Crystal record: Pb5GeSe3S3 (P4/mmm)

Pb5GeSe3S3 was modelled from Pb5SnS6 (P4/mmm; itself made from PbS by substitution) by making a 1 + 1 superlattice of S and Se (100) planes ({110} on the underlying cubic axes), then replacing Sn by Ge.

Structure relaxed by PBEsol in our DFT code. Relaxed separately: the hybrid HSE06 (VASP) and the machine-learned potential PET-MAD-S 1.6.

Computing times, on virtual CPUs of a shared AMD EPYC server
Method | k-points | One run
PBEsol (our DFT code) | 6×6×2 | 32 s on 1 CPU
r2SCAN (our DFT code) | 6×6×2 | 30 s on 1 CPU
HSE06 (VASP) | 4×4×1 | not given
PET-MAD-S 1.6 | n/a | under 1 s on 1 CPU
One run is the wall time to compute the 12-atom cell from scratch, at fixed geometry with those k-points, plus any analysis of its bands, orbitals and charges, which differs between methods. Semilocal runs correct the energies, forces and stresses of HSE06 (VASP) for a coarse k-mesh, and a single run's time leaves them out.

A machine-learned potential finds that this structure, once disturbed, distorts and gains at least 23 meV per atom. Spin-orbit coupling is left out of the properties listed below, though the crystal holds Pb. The formation energy's elemental references include the S8 molecule. The HSE06 k-mesh is coarse, which can put its gap about 0.1 eV off.

data_Pb5GeSe3S3
_symmetry_space_group_name_H-M 'P4/mmm'
_symmetry_Int_Tables_number 123
_cell_length_a 4.19
_cell_length_b 4.19
_cell_length_c 17.833
_cell_angle_alpha 90
_cell_angle_beta 90
_cell_angle_gamma 90
loop_
_atom_site_label
_atom_site_fract_x
_atom_site_fract_y
_atom_site_fract_z
Se1 0 0 0
S1 0.5 0.5 0.1544
Se2 0 0 0.3328
S2 0.5 0.5 0.5
Ge1 0.5 0.5 0
Pb1 0 0 0.162
Pb2 0.5 0.5 0.3309
Pb3 0 0 0.5

Property | PBEsol | HSE06 | PET-MAD-S 1.6
Band gap (eV) | 0.05 | 0.69 | n/a
Formation energy (eV/atom) | −0.466 | −0.467 | −0.572
Volume per atom (Å³) | 26.09 | 26.95 | 27.19
Bulk modulus (GPa) | 57 | n/a | 53
Harmonic-mean electron mass (m_e) | n/a | 0.181 | n/a

The PBEsol gap is so narrow that the bands may be crossed or inverted.

The polar vibrations of monochalcogenides of Ge, Sn or Pb are sensitive to the pseudopotential, the basis and, with a narrow gap or none, the k-mesh. Under one functional, two programs can differ on them by tens of cm⁻¹, and even on whether the cell is stable, so a difference between methods needn't come from the functional. At 0 K, PBEsol finds it unstable, with imaginary vibration at the zone centre (down to 96i cm⁻¹).